Crystal record: WMo2VS8 (P-6m2)

The starting structure is that of WS2 (P6_3/mmc), with 1/2 of the W replaced by Mo and 1/4 of the W replaced by V in one ordered arrangement.

VASP relaxed the cell in PBE+D3(BJ), with PBE PAW potentials (S, V_sv, Mo_sv, W_sv), a 500 eV cutoff, Gaussian smearing of 0.1 eV.

Computing times, on virtual CPUs of a shared server
Method | k-points | One run
PBE+D3(BJ) (VASP) | 11×11×1 | 3.8 min on 6 CPUs
One run is the wall time to compute the 12-atom cell from scratch, at fixed geometry with those k-points, plus any analysis of its bands, orbitals and charges, which differs between methods.

The density of states is a broadened average over interpolated bands, and can be 20% or more from the value at the Fermi level itself. The formation energy's elemental references include the S8 molecule. The spins were started parallel, and another order may lie lower. The k-mesh alone can make changes of about 3% in the density of states, so its trend here is hardly resolved.

Hexagonal, P-6m2 (No. 187), with a = 3.148 Å, c = 23.908 Å
S 2h (1/3, 2/3, 0.0659), 2i (2/3, 1/3, 0.3181), 2i (2/3, 1/3, 0.1872), 2h (1/3, 2/3, 0.4381)
V 1f (2/3, 1/3, 1/2)
Mo 2h (1/3, 2/3, 0.2526)
W 1e (2/3, 1/3, 0)

Formation energy (eV/atom): PBE+D3(BJ) gives −0.988
Spin moment per atom (μB): PBE+D3(BJ) gives 0.07
Volume per atom (Å³): PBE+D3(BJ) gives 17.10
Density of states within 0.4 eV of E_F (states/eV per atom): PBE+D3(BJ) gives 0.16

It has no band gap in PBE+D3(BJ), and the states at the Fermi level are mainly V d.